Relaxed structures: Si7C3

Biaxial strain was applied to Si7C3 in the (0001) plane. Positive strain is tensile. The atoms and the rest of the lattice relaxed, so that the only stress is the imposed one.

Si7C3 (R3m), relaxed in BLYP (SIESTA):
{"group": "R3m", "cell": {"a": 3.421, "c": 43.709}, "sites": [["C", "3a", 0, 0, 0.2953], ["C", "3a", 0, 0, 0.4572], ["C", "3a", 0, 0, 0.8484], ["Si", "3a", 0, 0, 0.0552], ["Si", "3a", 0, 0, 0.11], ["Si", "3a", 0, 0, 0.2508], ["Si", "3a", 0, 0, 0.5014], ["Si", "3a", 0, 0, 0.6423], ["Si", "3a", 0, 0, 0.697], ["Si", "3a", 0, 0, 0.8927]]}

Si7C3 (R3m), -1.5% biaxial strain in the (0001) plane, relaxed in PBE (VASP):
{"group": "Cm", "cell": {"a": 5.552, "b": 3.208, "c": 14.942, "beta": 97.12}, "sites": [["C", "2a", 0.0418, 0.5, 0.6252], ["C", "2a", 0.1522, 0, 0.4567], ["C", "2a", 0.2051, 0.5, 0.1154], ["Si", "2a", 0.1097, 0, 0.3289], ["Si", "2a", 0.2476, 0.5, 0.2433], ["Si", "2a", 0.3056, 0, 0.9163], ["Si", "2a", 0.3583, 0, 0.0752], ["Si", "2a", 0.3888, 0.5, 0.6661], ["Si", "2a", 0.4419, 0.5, 0.8259], ["Si", "2a", 0.499, 0, 0.497]]}

Si7C3 (R3m), -1.5% biaxial strain in the (0001) plane, relaxed in BLYP (SIESTA):
{"group": "Cm", "cell": {"a": 5.834, "b": 3.37, "c": 14.785, "beta": 97.55}, "sites": [["C", "2a", 0.2951, 0, 0.8855], ["C", "2a", 0.3483, 0.5, 0.5449], ["C", "2a", 0.4574, 0, 0.372], ["Si", "2a", 0.0013, 0.5, 0.5039], ["Si", "2a", 0.0557, 0, 0.1668], ["Si", "2a", 0.1102, 0, 0.3305], ["Si", "2a", 0.1422, 0.5, 0.9266], ["Si", "2a", 0.1966, 0.5, 0.0898], ["Si", "2a", 0.2511, 0, 0.753], ["Si", "2a", 0.3923, 0.5, 0.677]]}

Si7C3 (R3m), -0.75% biaxial strain in the (0001) plane, relaxed in PBE (VASP):
{"group": "Cm", "cell": {"a": 5.594, "b": 3.233, "c": 14.878, "beta": 97.2}, "sites": [["C", "2a", 0.0419, 0.5, 0.6256], ["C", "2a", 0.1521, 0, 0.4567], ["C", "2a", 0.205, 0.5, 0.1151], ["Si", "2a", 0.1096, 0, 0.3283], ["Si", "2a", 0.2479, 0.5, 0.2437], ["Si", "2a", 0.3053, 0, 0.9154], ["Si", "2a", 0.3583, 0, 0.075], ["Si", "2a", 0.3889, 0.5, 0.6664], ["Si", "2a", 0.4422, 0.5, 0.8269], ["Si", "2a", 0.4989, 0, 0.4969]]}

Si7C3 (R3m), -0.75% biaxial strain in the (0001) plane, relaxed in BLYP (SIESTA):
{"group": "Cm", "cell": {"a": 5.879, "b": 3.396, "c": 14.746, "beta": 97.63}, "sites": [["C", "2a", 0.2952, 0, 0.8856], ["C", "2a", 0.3484, 0.5, 0.545], ["C", "2a", 0.4573, 0, 0.3718], ["Si", "2a", 0.0014, 0.5, 0.504], ["Si", "2a", 0.0555, 0, 0.1662], ["Si", "2a", 0.1101, 0, 0.3303], ["Si", "2a", 0.1422, 0.5, 0.9266], ["Si", "2a", 0.1967, 0.5, 0.0904], ["Si", "2a", 0.2509, 0, 0.7526], ["Si", "2a", 0.3924, 0.5, 0.6776]]}

Si7C3 (R3m), +0.75% biaxial strain in the (0001) plane, relaxed in PBE (VASP):
{"group": "Cm", "cell": {"a": 5.678, "b": 3.282, "c": 14.761, "beta": 97.36}, "sites": [["C", "2a", 0.2949, 0, 0.8848], ["C", "2a", 0.3479, 0.5, 0.5437], ["C", "2a", 0.458, 0, 0.374], ["Si", "2a", 0.0013, 0.5, 0.5039], ["Si", "2a", 0.0574, 0, 0.1718], ["Si", "2a", 0.1112, 0, 0.3336], ["Si", "2a", 0.1415, 0.5, 0.9244], ["Si", "2a", 0.1951, 0.5, 0.0856], ["Si", "2a", 0.2517, 0, 0.7549], ["Si", "2a", 0.391, 0.5, 0.6733]]}

Si7C3 (R3m), +0.75% biaxial strain in the (0001) plane, relaxed in BLYP (SIESTA):
{"group": "Cm", "cell": {"a": 5.968, "b": 3.447, "c": 14.656, "beta": 97.79}, "sites": [["C", "2a", 0.2954, 0, 0.886], ["C", "2a", 0.3483, 0.5, 0.5451], ["C", "2a", 0.457, 0, 0.371], ["Si", "2a", 0.0013, 0.5, 0.504], ["Si", "2a", 0.0549, 0, 0.1646], ["Si", "2a", 0.1099, 0, 0.3296], ["Si", "2a", 0.1424, 0.5, 0.9271], ["Si", "2a", 0.1972, 0.5, 0.0919], ["Si", "2a", 0.2507, 0, 0.752], ["Si", "2a", 0.3929, 0.5, 0.6787]]}

Si7C3 (R3m), +1.5% biaxial strain in the (0001) plane, relaxed in PBE (VASP):
{"group": "Cm", "cell": {"a": 5.721, "b": 3.306, "c": 14.688, "beta": 97.45}, "sites": [["C", "2a", 0.295, 0, 0.8851], ["C", "2a", 0.348, 0.5, 0.5438], ["C", "2a", 0.4578, 0, 0.3734], ["Si", "2a", 0.0014, 0.5, 0.504], ["Si", "2a", 0.0569, 0, 0.1707], ["Si", "2a", 0.111, 0, 0.3332], ["Si", "2a", 0.1416, 0.5, 0.9247], ["Si", "2a", 0.1954, 0.5, 0.0866], ["Si", "2a", 0.2516, 0, 0.7544], ["Si", "2a", 0.3913, 0.5, 0.6741]]}

Si7C3 (R3m), +1.5% biaxial strain in the (0001) plane, relaxed in BLYP (SIESTA):
{"group": "Cm", "cell": {"a": 6.012, "b": 3.473, "c": 14.616, "beta": 97.87}, "sites": [["C", "2a", 0.0431, 0.5, 0.6293], ["C", "2a", 0.1516, 0, 0.4548], ["C", "2a", 0.2046, 0.5, 0.1138], ["Si", "2a", 0.1069, 0, 0.3207], ["Si", "2a", 0.2494, 0.5, 0.2483], ["Si", "2a", 0.3025, 0, 0.9074], ["Si", "2a", 0.3576, 0, 0.0727], ["Si", "2a", 0.3902, 0.5, 0.6708], ["Si", "2a", 0.4454, 0.5, 0.8362], ["Si", "2a", 0.4986, 0, 0.4959]]}

Si7C3 (R3m), +1.5% biaxial strain in the (0001) plane, other dimensions held, relaxed in PBE (VASP):
{"group": "Cm", "cell": {"a": 5.721, "b": 3.306, "c": 14.82, "beta": 97.37}, "sites": [["C", "2a", 0.2947, 0, 0.8845], ["C", "2a", 0.3481, 0.5, 0.5441], ["C", "2a", 0.4581, 0, 0.3741], ["Si", "2a", 0.0014, 0.5, 0.5041], ["Si", "2a", 0.0571, 0, 0.1711], ["Si", "2a", 0.1113, 0, 0.3335], ["Si", "2a", 0.1413, 0.5, 0.9243], ["Si", "2a", 0.1953, 0.5, 0.086], ["Si", "2a", 0.2515, 0, 0.7543], ["Si", "2a", 0.3912, 0.5, 0.6739]]}

Si7C3 (R3m), +1.5% biaxial strain in the (0001) plane, other dimensions held, relaxed in BLYP (SIESTA):
{"group": "Cm", "cell": {"a": 6.012, "b": 3.473, "c": 14.71, "beta": 97.88}, "sites": [["C", "2a", 0.2954, 0, 0.8858], ["C", "2a", 0.3484, 0.5, 0.5454], ["C", "2a", 0.4569, 0, 0.3711], ["Si", "2a", 0.0014, 0.5, 0.5041], ["Si", "2a", 0.0547, 0, 0.1639], ["Si", "2a", 0.1096, 0, 0.3293], ["Si", "2a", 0.1425, 0.5, 0.9272], ["Si", "2a", 0.1973, 0.5, 0.0924], ["Si", "2a", 0.2507, 0, 0.7516], ["Si", "2a", 0.393, 0.5, 0.6792]]}
